Relaxed structures: K2PbHfSe4

In K2PbHfSe4, every K atom was replaced by Na, Rb or Cs. Each began in the structure of K2PbHfSe4, and the atoms and the lattice relaxed within its symmetry.

K2PbHfSe4 (P2/m), relaxed in r2SCAN (VASP):
{"group": "P2/m", "cell": {"a": 7.458, "b": 4.107, "c": 7.87, "beta": 106.68}, "sites": [["Hf", "1g", 0.5, 0, 0.5], ["K", "1a", 0, 0, 0], ["K", "1e", 0.5, 0.5, 0], ["Pb", "1f", 0, 0.5, 0.5], ["Se", "2m", 0.273, 0, 0.7065], ["Se", "2n", 0.2945, 0.5, 0.3032]]}

K2PbHfSe4 (P2/m), relaxed in SCAN+rVV10 (VASP):
{"group": "P2/m", "cell": {"a": 7.417, "b": 4.079, "c": 7.802, "beta": 106.68}, "sites": [["Hf", "1g", 0.5, 0, 0.5], ["K", "1a", 0, 0, 0], ["K", "1e", 0.5, 0.5, 0], ["Pb", "1f", 0, 0.5, 0.5], ["Se", "2m", 0.273, 0, 0.7076], ["Se", "2n", 0.2939, 0.5, 0.3019]]}

K2PbHfSe4 (P2/m), relaxed in r2SCANh (VASP):
{"group": "P2/m", "cell": {"a": 7.442, "b": 4.095, "c": 7.867, "beta": 106.6}, "sites": [["Hf", "1g", 0.5, 0, 0.5], ["K", "1a", 0, 0, 0], ["K", "1e", 0.5, 0.5, 0], ["Pb", "1f", 0, 0.5, 0.5], ["Se", "2m", 0.273, 0, 0.7063], ["Se", "2n", 0.2947, 0.5, 0.3035]]}

K2PbHfSe4 (P2/m), relaxed in HSE06 (VASP):
{"group": "P2/m", "cell": {"a": 7.45, "b": 4.1, "c": 7.906, "beta": 106.62}, "sites": [["Hf", "1g", 0.5, 0, 0.5], ["K", "1a", 0, 0, 0], ["K", "1e", 0.5, 0.5, 0], ["Pb", "1f", 0, 0.5, 0.5], ["Se", "2m", 0.273, 0, 0.7047], ["Se", "2n", 0.2952, 0.5, 0.3048]]}

K2PbHfSe4 (P2/m), relaxed in LDA (SIESTA):
{"group": "P2/m", "cell": {"a": 7.339, "b": 4.035, "c": 7.652, "beta": 106.74}, "sites": [["Hf", "1g", 0.5, 0, 0.5], ["K", "1a", 0, 0, 0], ["K", "1e", 0.5, 0.5, 0], ["Pb", "1f", 0, 0.5, 0.5], ["Se", "2m", 0.2731, 0, 0.7118], ["Se", "2n", 0.2923, 0.5, 0.2987]]}

Na2PbHfSe4 (P2/m), relaxed in r2SCAN (VASP):
{"group": "P2/m", "cell": {"a": 7.223, "b": 4.038, "c": 7.329, "beta": 108.18}, "sites": [["Hf", "1g", 0.5, 0, 0.5], ["Na", "1a", 0, 0, 0], ["Na", "1f", 0, 0.5, 0.5], ["Pb", "1e", 0.5, 0.5, 0], ["Se", "2m", 0.2678, 0, 0.7193], ["Se", "2n", 0.2791, 0.5, 0.2851]]}

Na2PbHfSe4 (P2/m), relaxed in SCAN+rVV10 (VASP):
{"group": "P2/m", "cell": {"a": 7.15, "b": 4.015, "c": 7.283, "beta": 108.08}, "sites": [["Hf", "1g", 0.5, 0, 0.5], ["Na", "1a", 0, 0, 0], ["Na", "1f", 0, 0.5, 0.5], ["Pb", "1e", 0.5, 0.5, 0], ["Se", "2m", 0.2657, 0, 0.7197], ["Se", "2n", 0.2777, 0.5, 0.2848]]}

Na2PbHfSe4 (P2/m), relaxed in HSE06 (VASP):
{"group": "P2/m", "cell": {"a": 7.273, "b": 4.03, "c": 7.324, "beta": 108.13}, "sites": [["Hf", "1g", 0.5, 0, 0.5], ["Na", "1a", 0, 0, 0], ["Na", "1f", 0, 0.5, 0.5], ["Pb", "1e", 0.5, 0.5, 0], ["Se", "2m", 0.2704, 0, 0.7193], ["Se", "2n", 0.2816, 0.5, 0.2857]]}

Na2PbHfSe4 (P2/m), relaxed in LDA (SIESTA):
{"group": "P2/m", "cell": {"a": 7.081, "b": 3.979, "c": 7.228, "beta": 108.09}, "sites": [["Hf", "1g", 0.5, 0, 0.5], ["Na", "1a", 0, 0, 0], ["Na", "1f", 0, 0.5, 0.5], ["Pb", "1e", 0.5, 0.5, 0], ["Se", "2m", 0.2638, 0, 0.72], ["Se", "2n", 0.2767, 0.5, 0.284]]}

Rb2PbHfSe4 (P2/m), relaxed in r2SCAN (VASP):
{"group": "P2/m", "cell": {"a": 7.508, "b": 4.131, "c": 8.183, "beta": 106.08}, "sites": [["Hf", "1g", 0.5, 0, 0.5], ["Pb", "1f", 0, 0.5, 0.5], ["Rb", "1a", 0, 0, 0], ["Rb", "1e", 0.5, 0.5, 0], ["Se", "2m", 0.2702, 0, 0.6963], ["Se", "2n", 0.2981, 0.5, 0.3125]]}

Rb2PbHfSe4 (P2/m), relaxed in SCAN+rVV10 (VASP):
{"group": "P2/m", "cell": {"a": 7.46, "b": 4.1, "c": 8.124, "beta": 106.05}, "sites": [["Hf", "1g", 0.5, 0, 0.5], ["Pb", "1f", 0, 0.5, 0.5], ["Rb", "1a", 0, 0, 0], ["Rb", "1e", 0.5, 0.5, 0], ["Se", "2m", 0.2703, 0, 0.6975], ["Se", "2n", 0.2975, 0.5, 0.3117]]}

Rb2PbHfSe4 (P2/m), relaxed in HSE06 (VASP):
{"group": "P2/m", "cell": {"a": 7.499, "b": 4.126, "c": 8.193, "beta": 106.09}, "sites": [["Hf", "1g", 0.5, 0, 0.5], ["Pb", "1f", 0, 0.5, 0.5], ["Rb", "1a", 0, 0, 0], ["Rb", "1e", 0.5, 0.5, 0], ["Se", "2m", 0.2705, 0, 0.6953], ["Se", "2n", 0.2985, 0.5, 0.3134]]}

Rb2PbHfSe4 (P2/m), relaxed in LDA (SIESTA):
{"group": "P2/m", "cell": {"a": 7.391, "b": 4.059, "c": 7.96, "beta": 106.17}, "sites": [["Hf", "1g", 0.5, 0, 0.5], ["Pb", "1f", 0, 0.5, 0.5], ["Rb", "1a", 0, 0, 0], ["Rb", "1e", 0.5, 0.5, 0], ["Se", "2m", 0.2702, 0, 0.701], ["Se", "2n", 0.2958, 0.5, 0.3085]]}

Cs2PbHfSe4 (P2/m), relaxed in r2SCAN (VASP):
{"group": "P2/m", "cell": {"a": 7.549, "b": 4.152, "c": 8.568, "beta": 105.41}, "sites": [["Cs", "1a", 0, 0, 0], ["Cs", "1e", 0.5, 0.5, 0], ["Hf", "1g", 0.5, 0, 0.5], ["Pb", "1f", 0, 0.5, 0.5], ["Se", "2m", 0.2675, 0, 0.6855], ["Se", "2n", 0.3018, 0.5, 0.3225]]}

Cs2PbHfSe4 (P2/m), relaxed in SCAN+rVV10 (VASP):
{"group": "P2/m", "cell": {"a": 7.494, "b": 4.12, "c": 8.51, "beta": 105.34}, "sites": [["Cs", "1a", 0, 0, 0], ["Cs", "1e", 0.5, 0.5, 0], ["Hf", "1g", 0.5, 0, 0.5], ["Pb", "1f", 0, 0.5, 0.5], ["Se", "2m", 0.2671, 0, 0.6865], ["Se", "2n", 0.301, 0.5, 0.3217]]}

Cs2PbHfSe4 (P2/m), relaxed in r2SCANh (VASP):
{"group": "P2/m", "cell": {"a": 7.529, "b": 4.139, "c": 8.558, "beta": 105.33}, "sites": [["Cs", "1a", 0, 0, 0], ["Cs", "1e", 0.5, 0.5, 0], ["Hf", "1g", 0.5, 0, 0.5], ["Pb", "1f", 0, 0.5, 0.5], ["Se", "2m", 0.2675, 0, 0.6855], ["Se", "2n", 0.302, 0.5, 0.3227]]}

Cs2PbHfSe4 (P2/m), relaxed in HSE06 (VASP):
{"group": "P2/m", "cell": {"a": 7.544, "b": 4.152, "c": 8.543, "beta": 105.51}, "sites": [["Cs", "1a", 0, 0, 0], ["Cs", "1e", 0.5, 0.5, 0], ["Hf", "1g", 0.5, 0, 0.5], ["Pb", "1f", 0, 0.5, 0.5], ["Se", "2m", 0.268, 0, 0.6853], ["Se", "2n", 0.302, 0.5, 0.3226]]}

Cs2PbHfSe4 (P2/m), relaxed in LDA (SIESTA):
{"group": "P2/m", "cell": {"a": 7.426, "b": 4.075, "c": 8.314, "beta": 105.53}, "sites": [["Cs", "1a", 0, 0, 0], ["Cs", "1e", 0.5, 0.5, 0], ["Hf", "1g", 0.5, 0, 0.5], ["Pb", "1f", 0, 0.5, 0.5], ["Se", "2m", 0.2678, 0, 0.6908], ["Se", "2n", 0.2994, 0.5, 0.318]]}

Rb2PbHfSe4 (P2/m), held on the lattice of K2PbHfSe4, relaxed in PBEsol (VASP):
{"group": "P2/m", "cell": {"a": 7.392, "b": 4.062, "c": 7.8, "beta": 106.58}, "sites": [["Hf", "1g", 0.5, 0, 0.5], ["Pb", "1f", 0, 0.5, 0.5], ["Rb", "1a", 0, 0, 0], ["Rb", "1e", 0.5, 0.5, 0], ["Se", "2m", 0.2684, 0, 0.7012], ["Se", "2n", 0.2941, 0.5, 0.3069]]}

Rb2PbHfSe4 (P2/m), held on the lattice of K2PbHfSe4, relaxed in r2SCAN (VASP):
{"group": "P2/m", "cell": {"a": 7.459, "b": 4.107, "c": 7.871, "beta": 106.68}, "sites": [["Hf", "1g", 0.5, 0, 0.5], ["Pb", "1f", 0, 0.5, 0.5], ["Rb", "1a", 0, 0, 0], ["Rb", "1e", 0.5, 0.5, 0], ["Se", "2m", 0.2693, 0, 0.7], ["Se", "2n", 0.2949, 0.5, 0.3075]]}

Rb2PbHfSe4 (P2/m), held on the lattice of K2PbHfSe4, relaxed in SCAN+rVV10 (VASP):
{"group": "P2/m", "cell": {"a": 7.417, "b": 4.079, "c": 7.802, "beta": 106.7}, "sites": [["Hf", "1g", 0.5, 0, 0.5], ["Pb", "1f", 0, 0.5, 0.5], ["Rb", "1a", 0, 0, 0], ["Rb", "1e", 0.5, 0.5, 0], ["Se", "2m", 0.2691, 0, 0.701], ["Se", "2n", 0.2943, 0.5, 0.3065]]}

Rb2PbHfSe4 (P2/m), held on the lattice of K2PbHfSe4, relaxed in HSE06 (VASP):
{"group": "P2/m", "cell": {"a": 7.45, "b": 4.101, "c": 7.907, "beta": 106.62}, "sites": [["Hf", "1g", 0.5, 0, 0.5], ["Pb", "1f", 0, 0.5, 0.5], ["Rb", "1a", 0, 0, 0], ["Rb", "1e", 0.5, 0.5, 0], ["Se", "2m", 0.2697, 0, 0.6988], ["Se", "2n", 0.2956, 0.5, 0.3086]]}

Rb2PbHfSe4 (P2/m), held on the lattice of K2PbHfSe4, relaxed in LDA (SIESTA):
{"group": "P2/m", "cell": {"a": 7.339, "b": 4.035, "c": 7.651, "beta": 106.74}, "sites": [["Hf", "1g", 0.5, 0, 0.5], ["Pb", "1f", 0, 0.5, 0.5], ["Rb", "1a", 0, 0, 0], ["Rb", "1e", 0.5, 0.5, 0], ["Se", "2m", 0.2693, 0, 0.7051], ["Se", "2n", 0.2927, 0.5, 0.3034]]}
